Relaxed structures: TiSe2

Biaxial strain was applied to TiSe2 in the (0001) plane. Positive strain is tensile. The atoms and the rest of the lattice relaxed, so that the only stress is the imposed one.

TiSe2 (P63mc), -1.6% biaxial strain in the (0001) plane, relaxed in r2SCAN+D3(BJ) (VASP):
{"group": "P6_3mc", "cell": {"a": 3.48, "c": 12.4}, "sites": [["Se", "2a", 0, 0, 0.125], ["Se", "2b", "1/3", "2/3", 0.3756], ["Ti", "2b", "1/3", "2/3", 0]]}

TiSe2 (P63mc), -1.6% biaxial strain in the (0001) plane, relaxed in rev-vdW-DF2 (VASP):
{"group": "P6_3mc", "cell": {"a": 3.459, "c": 12.445}, "sites": [["Se", "2a", 0, 0, 0.1272], ["Se", "2b", "1/3", "2/3", 0.3735], ["Ti", "2b", "1/3", "2/3", 0.9999]]}

TiSe2 (P63mc), -0.8% biaxial strain in the (0001) plane, relaxed in r2SCAN+D3(BJ) (VASP):
{"group": "P6_3mc", "cell": {"a": 3.508, "c": 12.347}, "sites": [["Se", "2a", 0, 0, 0.1246], ["Se", "2b", "1/3", "2/3", 0.3761], ["Ti", "2b", "1/3", "2/3", 0]]}

TiSe2 (P63mc), -0.8% biaxial strain in the (0001) plane, relaxed in rev-vdW-DF2 (VASP):
{"group": "P6_3mc", "cell": {"a": 3.487, "c": 12.361}, "sites": [["Se", "2a", 0, 0, 0.127], ["Se", "2b", "1/3", "2/3", 0.3737], ["Ti", "2b", "1/3", "2/3", 0.9999]]}

TiSe2 (P63mc), +0.8% biaxial strain in the (0001) plane, relaxed in r2SCAN+D3(BJ) (VASP):
{"group": "P6_3mc", "cell": {"a": 3.564, "c": 12.239}, "sites": [["Se", "2a", 0, 0, 0.1238], ["Se", "2b", "1/3", "2/3", 0.3768], ["Ti", "2b", "1/3", "2/3", 0.9999]]}

TiSe2 (P63mc), +0.8% biaxial strain in the (0001) plane, relaxed in rev-vdW-DF2 (VASP):
{"group": "P6_3mc", "cell": {"a": 3.543, "c": 12.189}, "sites": [["Se", "2a", 0, 0, 0.1267], ["Se", "2b", "1/3", "2/3", 0.374], ["Ti", "2b", "1/3", "2/3", 0.9999]]}

TiSe2 (P63mc), +1.6% biaxial strain in the (0001) plane, relaxed in r2SCAN+D3(BJ) (VASP):
{"group": "P6_3mc", "cell": {"a": 3.593, "c": 12.172}, "sites": [["Se", "2a", 0, 0, 0.1235], ["Se", "2b", "1/3", "2/3", 0.3771], ["Ti", "2b", "1/3", "2/3", 0.9999]]}

TiSe2 (P63mc), +1.6% biaxial strain in the (0001) plane, relaxed in rev-vdW-DF2 (VASP):
{"group": "P6_3mc", "cell": {"a": 3.571, "c": 12.125}, "sites": [["Se", "2a", 0, 0, 0.1264], ["Se", "2b", "1/3", "2/3", 0.3744], ["Ti", "2b", "1/3", "2/3", 0.9999]]}

TiSe2 (P63mc), +1.6% biaxial strain in the (0001) plane, other dimensions held, relaxed in r2SCAN+D3(BJ) (VASP):
{"group": "P6_3mc", "cell": {"a": 3.593, "c": 12.295}, "sites": [["Se", "2a", 0, 0, 0.1225], ["Se", "2b", "1/3", "2/3", 0.3782], ["Ti", "2b", "1/3", "2/3", 0]]}

TiSe2 (P63mc), +1.6% biaxial strain in the (0001) plane, other dimensions held, relaxed in rev-vdW-DF2 (VASP):
{"group": "P6_3mc", "cell": {"a": 3.571, "c": 12.268}, "sites": [["Se", "2a", 0, 0, 0.1251], ["Se", "2b", "1/3", "2/3", 0.3756], ["Ti", "2b", "1/3", "2/3", 0.9999]]}
